Relaxed structures: SiGe

Biaxial strain was applied to SiGe in the (001) plane. Positive strain is tensile. The atoms and the rest of the lattice relaxed, so that the only stress is the imposed one.

SiGe (Iba2), +1.2% biaxial strain in the (001) plane, relaxed in PBEsol (GPAW):
{"group": "Iba2", "cell": {"a": 6.85, "b": 6.852, "c": 6.723}, "sites": [["Ge", "8c", 0.1493, 0.1065, 0.6487], ["Si", "8c", 0.1454, 0.4033, 0.8513]]}

SiGe (Iba2), +2.4% biaxial strain in the (001) plane, relaxed in PBEsol (GPAW):
{"group": "Iba2", "cell": {"a": 6.931, "b": 6.933, "c": 6.683}, "sites": [["Ge", "8c", 0.1492, 0.394, 0.1495], ["Si", "8c", 0.1451, 0.0961, 0.3505]]}

SiGe (Iba2), +3.6% biaxial strain in the (001) plane, relaxed in PBEsol (GPAW) (doubtful):
{"group": "Iba2", "cell": {"a": 7.013, "b": 7.014, "c": 6.64}, "sites": [["Ge", "8c", 0.149, 0.1057, 0.6503], ["Si", "8c", 0.1449, 0.4045, 0.8497]]}

SiGe (Iba2), +3.6% biaxial strain in the (001) plane, other dimensions held, relaxed in PBEsol (GPAW):
{"group": "Iba2", "cell": {"a": 7.013, "b": 7.014, "c": 6.771}, "sites": [["Ge", "8c", 0.1505, 0.3949, 0.1502], ["Si", "8c", 0.1458, 0.0955, 0.3498]]}
